Relaxed structures: Mg4PdAu2

The outermost plane of Mg on both faces of a (0001) film of Mg4PdAu2 was replaced by Al, Ag or Cd. The film has 14 atoms in its cell. They relaxed, at the in-plane lattice that an earlier step gave it.

A (0001) film of Mg4PdAu2, about 15 Å thick (on the ordered crystal's own axes), relaxed in PBEsol (our DFT code):
14
Lattice="4.5146 0 0 -2.2573 3.9097 0 0 0 25.8626" pbc="T T F"
Mg 2.257 1.303 6.556
Au 0 0 7.458
Mg 0 2.606 8.297
Pd 2.257 1.303 9.31
Mg 0 0 10.222
Au 0 2.606 11.034
Mg 2.257 1.303 12.075
Mg 0 2.606 13.788
Au 2.257 1.303 14.829
Mg 0 0 15.641
Pd 0 2.606 16.552
Mg 2.257 1.303 17.566
Au 0 0 18.405
Mg 0 2.606 19.307

A (0001) film of Mg4PdAu2, about 15 Å thick (on the ordered crystal's own axes), relaxed in r2SCAN (VASP):
14
Lattice="4.5146 0 0 -2.2573 3.9097 0 0 0 25.8626" pbc="T T F"
Mg 2.257 1.303 6.537
Au 0 0 7.416
Mg 0 2.606 8.283
Pd 2.257 1.303 9.293
Mg 0 0 10.194
Au 0 2.606 11.042
Mg 2.257 1.303 12.067
Mg 0 2.606 13.795
Au 2.257 1.303 14.82
Mg 0 0 15.668
Pd 0 2.606 16.57
Mg 2.257 1.303 17.58
Au 0 0 18.447
Mg 0 2.606 19.326

A (0001) film of Mg4PdAu2, about 15 Å thick (on the ordered crystal's own axes), relaxed in rMS-RPBEl (VASP):
14
Lattice="4.5146 0 0 -2.2573 3.9097 0 0 0 25.8626" pbc="T T F"
Mg 2.257 1.303 6.437
Au 0 0 7.349
Mg 0 2.606 8.231
Pd 2.257 1.303 9.244
Mg 0 0 10.153
Au 0 2.606 11.002
Mg 2.257 1.303 12.058
Mg 0 2.606 13.804
Au 2.257 1.303 14.861
Mg 0 0 15.709
Pd 0 2.606 16.619
Mg 2.257 1.303 17.632
Au 0 0 18.514
Mg 0 2.606 19.426

A (0001) film of Mg4PdAu2, about 15 Å thick (on the ordered crystal's own axes), with Al for the outermost Mg, relaxed in PBEsol (our DFT code):
14
Lattice="4.5146 0 0 -2.2573 3.9097 0 0 0 25.7508" pbc="T T F"
Al 2.257 1.303 6.826
Au 0 0 7.224
Mg 0 2.606 8.192
Pd 2.257 1.303 9.334
Mg 0 0 10.099
Au 0 2.606 10.957
Mg 2.257 1.303 12.042
Mg 0 2.606 13.709
Au 2.257 1.303 14.794
Mg 0 0 15.652
Pd 0 2.606 16.417
Mg 2.257 1.303 17.559
Au 0 0 18.527
Al 0 2.606 18.925

A (0001) film of Mg4PdAu2, about 15 Å thick (on the ordered crystal's own axes), with Al for the outermost Mg, relaxed in r2SCAN (VASP):
14
Lattice="4.5146 0 0 -2.2573 3.9097 0 0 0 25.7508" pbc="T T F"
Al 2.257 1.303 6.805
Au 0 0 7.205
Mg 0 2.606 8.175
Pd 2.257 1.303 9.315
Mg 0 0 10.084
Au 0 2.606 10.97
Mg 2.257 1.303 12.033
Mg 0 2.606 13.718
Au 2.257 1.303 14.781
Mg 0 0 15.667
Pd 0 2.606 16.435
Mg 2.257 1.303 17.576
Au 0 0 18.546
Al 0 2.606 18.946

A (0001) film of Mg4PdAu2, about 15 Å thick (on the ordered crystal's own axes), with Al for the outermost Mg, relaxed in rMS-RPBEl (VASP):
14
Lattice="4.5146 0 0 -2.2573 3.9097 0 0 0 25.7508" pbc="T T F"
Al 2.257 1.303 6.738
Au 0 0 7.116
Mg 0 2.606 8.138
Pd 2.257 1.303 9.268
Mg 0 0 10.04
Au 0 2.606 10.93
Mg 2.257 1.303 12.022
Mg 0 2.606 13.729
Au 2.257 1.303 14.821
Mg 0 0 15.711
Pd 0 2.606 16.483
Mg 2.257 1.303 17.613
Au 0 0 18.635
Al 0 2.606 19.013

A (0001) film of Mg4PdAu2, about 15 Å thick (on the ordered crystal's own axes), with Ag for the outermost Mg, relaxed in PBEsol (our DFT code):
14
Lattice="4.5146 0 0 -2.2573 3.9097 0 0 0 25.7508" pbc="T T F"
Ag 2.257 1.303 6.611
Au 0 0 7.55
Mg 0 2.606 8.146
Pd 2.257 1.303 9.332
Mg 0 0 10.241
Au 0 2.606 10.973
Mg 2.257 1.303 12.036
Mg 0 2.606 13.714
Au 2.257 1.303 14.778
Mg 0 0 15.51
Pd 0 2.606 16.419
Mg 2.257 1.303 17.605
Au 0 0 18.201
Ag 0 2.606 19.14

A (0001) film of Mg4PdAu2, about 15 Å thick (on the ordered crystal's own axes), with Ag for the outermost Mg, relaxed in r2SCAN (VASP):
14
Lattice="4.5146 0 0 -2.2573 3.9097 0 0 0 25.7508" pbc="T T F"
Ag 2.257 1.303 6.539
Au 0 0 7.524
Mg 0 2.606 8.152
Pd 2.257 1.303 9.299
Mg 0 0 10.217
Au 0 2.606 10.989
Mg 2.257 1.303 12.023
Mg 0 2.606 13.728
Au 2.257 1.303 14.762
Mg 0 0 15.533
Pd 0 2.606 16.451
Mg 2.257 1.303 17.599
Au 0 0 18.227
Ag 0 2.606 19.212

A (0001) film of Mg4PdAu2, about 15 Å thick (on the ordered crystal's own axes), with Ag for the outermost Mg, relaxed in rMS-RPBEl (VASP):
14
Lattice="4.5146 0 0 -2.2573 3.9097 0 0 0 25.7508" pbc="T T F"
Ag 2.257 1.303 6.49
Au 0 0 7.462
Mg 0 2.606 8.1
Pd 2.257 1.303 9.257
Mg 0 0 10.182
Au 0 2.606 10.948
Mg 2.257 1.303 12.018
Mg 0 2.606 13.733
Au 2.257 1.303 14.803
Mg 0 0 15.569
Pd 0 2.606 16.494
Mg 2.257 1.303 17.651
Au 0 0 18.289
Ag 0 2.606 19.261

A (0001) film of Mg4PdAu2, about 15 Å thick (on the ordered crystal's own axes), with Cd for the outermost Mg, relaxed in PBEsol (our DFT code):
14
Lattice="4.5146 0 0 -2.2573 3.9097 0 0 0 25.7508" pbc="T T F"
Cd 2.257 1.303 6.446
Au 0 0 7.431
Mg 0 2.606 8.207
Pd 2.257 1.303 9.3
Mg 0 0 10.174
Au 0 2.606 10.969
Mg 2.257 1.303 12.026
Mg 0 2.606 13.725
Au 2.257 1.303 14.782
Mg 0 0 15.577
Pd 0 2.606 16.451
Mg 2.257 1.303 17.544
Au 0 0 18.32
Cd 0 2.606 19.304

A (0001) film of Mg4PdAu2, about 15 Å thick (on the ordered crystal's own axes), with Cd for the outermost Mg, relaxed in r2SCAN (VASP):
14
Lattice="4.5146 0 0 -2.2573 3.9097 0 0 0 25.7508" pbc="T T F"
Cd 2.257 1.303 6.368
Au 0 0 7.397
Mg 0 2.606 8.202
Pd 2.257 1.303 9.277
Mg 0 0 10.148
Au 0 2.606 10.982
Mg 2.257 1.303 12.014
Mg 0 2.606 13.737
Au 2.257 1.303 14.769
Mg 0 0 15.603
Pd 0 2.606 16.474
Mg 2.257 1.303 17.549
Au 0 0 18.354
Cd 0 2.606 19.383

A (0001) film of Mg4PdAu2, about 15 Å thick (on the ordered crystal's own axes), with Cd for the outermost Mg, relaxed in rMS-RPBEl (VASP):
14
Lattice="4.5146 0 0 -2.2573 3.9097 0 0 0 25.7508" pbc="T T F"
Cd 2.257 1.303 6.316
Au 0 0 7.342
Mg 0 2.606 8.149
Pd 2.257 1.303 9.237
Mg 0 0 10.117
Au 0 2.606 10.941
Mg 2.257 1.303 12.009
Mg 0 2.606 13.742
Au 2.257 1.303 14.809
Mg 0 0 15.634
Pd 0 2.606 16.514
Mg 2.257 1.303 17.602
Au 0 0 18.409
Cd 0 2.606 19.435
